Relaxed structures: MoF3

In MoF3, every Mo atom was replaced by Cr or W. Each began in the structure of MoF3, and the atoms and the lattice relaxed within its symmetry.

CrF3 (R-3c), spin-polarized, relaxed in PBEsol (VASP):
{"group": "R-3c", "cell": {"a": 4.953, "c": 13.183}, "sites": [["Cr", "6b", 0, 0, 0], ["F", "18e", 0, 0.3779, 0.25]]}

WF3 (R-3c), relaxed in PBEsol (VASP):
{"group": "R-3c", "cell": {"a": 5.358, "c": 15.207}, "sites": [["F", "18e", 0, 0.4489, 0.75], ["W", "6b", 0, 0, 0]]}

CrF3 (R-3c), held on the lattice of MoF3, spin-polarized, relaxed in PBEsol (VASP):
{"group": "R-3c", "cell": {"a": 5.347, "c": 14.287}, "sites": [["Cr", "6b", 0, 0, 0], ["F", "18e", 0, 0.4996, 0.25]]}
